RuRh2In3 (P4/mmm)

RuRh2In3 was modelled from RuRh2Ga3 (P4/mmm) by replacing Ga by In.

How was it computed?
The geometry is from r2SCAN (VASP, 450 eV cutoff) under symmetry constraints. Values from PBEsol (GPAW), the machine-learned potential MACE-MPA-0 and optPBE-vdW (VASP) follow a separate relaxation.

Computing times, on virtual CPUs of a shared Intel Xeon server
Method | k-points | One run
r2SCAN (VASP) | 12×12×4 | not given
r2SCAN (GPAW) | 12×12×4 | 2.6 min on 8 CPUs
PBEsol (GPAW) | 12×12×4 | 90 s on 4 CPUs
optPBE-vdW (VASP) | 12×12×4 | not given
revTPSS (VASP) | 12×12×4 | not given
MACE-MPA-0 | n/a | under 1 s on 1 CPU
One run is the wall time to compute the 6-atom cell from scratch, at fixed geometry with those k-points, plus any analysis of its bands, orbitals and charges, which differs between methods.

optPBE-vdW is a nonlocal van der Waals functional whose exchange was fitted to molecular dimers. The density of states is a broadened average over interpolated bands, and can be 20% or more from the value at the Fermi level itself.

Where are the atoms?
The crystal is tetragonal (P4/mmm). Its primitive cell in POSCAR format:
RuRh2In3
1.0
3.2143 0 0
0 3.2143 0
0 0 9.5771
In Ru Rh
3 1 2
Direct
0.5 0.5 0.5
0.5 0.5 0.1639
0.5 0.5 0.8361
0 0 0
0 0 0.3346
0 0 0.6654

What does the calculation predict?
Method | Formation energy (eV/atom) | Volume per atom (Å³) | Bulk modulus (GPa) | Density of states at E_F (states/eV per atom)
r2SCAN | −0.356 | 16.49 | n/a | 0.33
PBEsol | −0.298 | 16.20 | n/a | 0.36
MACE-MPA-0 | −0.282 | 16.96 | 145 | n/a
optPBE-vdW | −0.219 | 17.07 | n/a | 0.38

It has no band gap in r2SCAN, and the states at the Fermi level are mainly Rh d and Ru d.

What is known of its stability?
At 0 K, MACE-MPA-0 finds no imaginary vibration in a supercell of 24 atoms.